Relaxed structures: Y2O3

In Y2O3, every Y atom was replaced by Al or La. Each began in the structure of Y2O3, and the atoms and the lattice relaxed within its symmetry.

La2O3 (Ia-3), relaxed in PBE (Quantum ESPRESSO):
{"group": "Ia-3", "cell": {"a": 11.423}, "sites": [["La", "8a", 0, 0, 0], ["La", "24d", 0, 0.25, 0.2792], ["O", "48e", 0.1018, 0.1391, 0.6288]]}

La2O3 (Ia-3), held on the lattice of Y2O3, relaxed in PBE (Quantum ESPRESSO):
{"group": "Ia-3", "cell": {"a": 10.662}, "sites": [["La", "8a", 0, 0, 0], ["La", "24d", 0, 0.25, 0.2743], ["O", "48e", 0.1026, 0.1412, 0.6262]]}
